Computed properties of In3Ga4PAs6 (R3m)

The starting structure is that of GaAs (F-43m), with 3/7 of the Ga replaced by In and 1/7 of the As replaced by P in one ordered arrangement.

Method
Structure relaxed by r2SCAN in the program VASP. Also run on that structure: the hybrid HSE06 (VASP). Relaxed separately: PBEsol (VASP) and the machine-learned potential PET-OMat-S.

Computing times, on virtual CPUs of a shared Intel Xeon server
Method | k-points | One run
r2SCAN (VASP) | 8×8×8 | 5.5 min on 16 CPUs
PBEsol (VASP) | 8×8×8 | 2.9 min on 16 CPUs
mTASK (VASP) | 8×8×8 | 31 min on 8 CPUs
HSE06 (VASP) | 4×4×4 | 56 min on 16 CPUs
PET-OMat-S | n/a | under 1 s on 1 CPU
One run is the wall time to compute the 14-atom cell from scratch, at fixed geometry with those k-points, plus any analysis of its bands, orbitals and charges, which differs between methods. Semilocal runs correct the energies, forces and stresses of HSE06 (VASP) for a coarse k-mesh, and a single run's time leaves them out.

The formation energy's elemental references include orthorhombic P. The HSE06 k-mesh is coarse, which can put its gap about 0.1 eV off.

Structure
The crystal is trigonal (R3m). Its primitive cell in fractional coordinates:
a, b, c = 4.118, 4.118, 23.777 Å; α, β, γ = 94.97°, 94.97°, 60°
P 0.9635 0.9635 0.8906
Ga 0.2871 0.2871 0.8612
Ga 0.8571 0.8571 0.5713
Ga 0.427 0.427 0.2809
Ga 0.7147 0.7147 0.1442
As 0.2526 0.2526 0.7578
As 0.5347 0.5347 0.6041
As 0.8226 0.8226 0.4679
As 0.1047 0.1047 0.314
As 0.3923 0.3923 0.177
As 0.6803 0.6803 0.0409
In 0.9996 0.9996 0.9987
In 0.5719 0.5719 0.7157
In 0.1419 0.1419 0.4256

Properties
Band gap (eV): r2SCAN gives 0.22, HSE06 gives 0.61, PBEsol gives 0.00
Formation energy (eV/atom): r2SCAN gives −0.390, PBEsol gives −0.232, PET-OMat-S gives −0.259
Volume per atom (Å³): r2SCAN gives 24.82, PBEsol gives 24.66, PET-OMat-S gives 25.89
Bulk modulus (GPa): PET-OMat-S gives 54

The r2SCAN gap is so narrow that the bands may be crossed or inverted. The tight-binding model GFN1-xTB has no result, as it failed a test of convergence.

Stability
At 0 K, PET-OMat-S finds no imaginary vibration in a supercell of 56 atoms.